Relaxed structures: LaRhSi3

In LaRhSi3, every Si atom was replaced by Ga, Ge or Sn. Each began in the structure of LaRhSi3, and the atoms and the lattice relaxed within its symmetry.

LaRhSi3 (I4mm), relaxed in optB88-vdW (VASP):
{"group": "I4mm", "cell": {"a": 4.309, "c": 9.885}, "sites": [["La", "2a", 0, 0, 0.9998], ["Rh", "2a", 0, 0, 0.3455], ["Si", "2a", 0, 0, 0.5883], ["Si", "4b", 0, 0.5, 0.2382]]}

LaRhSi3 (I4mm), relaxed in rev-vdW-DF2 (CP2K):
{"group": "I4mm", "cell": {"a": 4.306, "c": 9.863}, "sites": [["La", "2a", 0, 0, 0.9994], ["Rh", "2a", 0, 0, 0.3453], ["Si", "2a", 0, 0, 0.5883], ["Si", "4b", 0, 0.5, 0.2385]]}

LaRhGa3 (I4mm), relaxed in PBEsol (GPAW):
{"group": "I4mm", "cell": {"a": 4.307, "c": 10.484}, "sites": [["Ga", "2a", 0, 0, 0.5857], ["Ga", "4b", 0, 0.5, 0.2388], ["La", "2a", 0, 0, 0.9918], ["Rh", "2a", 0, 0, 0.3548]]}

LaRhGa3 (I4mm), relaxed in rev-vdW-DF2 (CP2K):
{"group": "I4mm", "cell": {"a": 4.383, "c": 10.475}, "sites": [["Ga", "2a", 0, 0, 0.5862], ["Ga", "4b", 0, 0.5, 0.2396], ["La", "2a", 0, 0, 0.9918], ["Rh", "2a", 0, 0, 0.3529]]}

LaRhGe3 (I4mm), relaxed in r2SCAN (VASP):
{"group": "I4mm", "cell": {"a": 4.437, "c": 10.077}, "sites": [["Ge", "2a", 0, 0, 0.5824], ["Ge", "4b", 0, 0.5, 0.2407], ["La", "2a", 0, 0, 0.003], ["Rh", "2a", 0, 0, 0.3433]]}

LaRhGe3 (I4mm), relaxed in rev-vdW-DF2 (CP2K):
{"group": "I4mm", "cell": {"a": 4.496, "c": 10.19}, "sites": [["Ge", "2a", 0, 0, 0.5802], ["Ge", "4b", 0, 0.5, 0.2419], ["La", "2a", 0, 0, 0.003], ["Rh", "2a", 0, 0, 0.343]]}

LaRhSn3 (I4mm), relaxed in optB88-vdW (VASP):
{"group": "I4mm", "cell": {"a": 4.813, "c": 11.003}, "sites": [["La", "2a", 0, 0, 0.0076], ["Rh", "2a", 0, 0, 0.3391], ["Sn", "2a", 0, 0, 0.5698], ["Sn", "4b", 0, 0.5, 0.2467]]}

LaRhSn3 (I4mm), relaxed in rev-vdW-DF2 (CP2K):
{"group": "I4mm", "cell": {"a": 4.866, "c": 11.067}, "sites": [["La", "2a", 0, 0, 0.0084], ["Rh", "2a", 0, 0, 0.3381], ["Sn", "2a", 0, 0, 0.569], ["Sn", "4b", 0, 0.5, 0.2473]]}

LaRhGe3 (I4mm), held on the lattice of LaRhSi3, relaxed in r2SCAN (VASP):
{"group": "I4mm", "cell": {"a": 4.272, "c": 9.864}, "sites": [["Ge", "2a", 0, 0, 0.5851], ["Ge", "4b", 0, 0.5, 0.2389], ["La", "2a", 0, 0, 0.0003], ["Rh", "2a", 0, 0, 0.347]]}

LaRhGe3 (I4mm), held on the lattice of LaRhSi3, relaxed in PBEsol (GPAW):
{"group": "I4mm", "cell": {"a": 4.249, "c": 9.808}, "sites": [["Ge", "2a", 0, 0, 0.5846], ["Ge", "4b", 0, 0.5, 0.2389], ["La", "2a", 0, 0, 0.0005], ["Rh", "2a", 0, 0, 0.3471]]}

LaRhGe3 (I4mm), held on the lattice of LaRhSi3, relaxed in rev-vdW-DF2 (CP2K):
{"group": "I4mm", "cell": {"a": 4.306, "c": 9.862}, "sites": [["Ge", "2a", 0, 0, 0.5845], ["Ge", "4b", 0, 0.5, 0.2396], ["La", "2a", 0, 0, 0.9995], ["Rh", "2a", 0, 0, 0.3468]]}
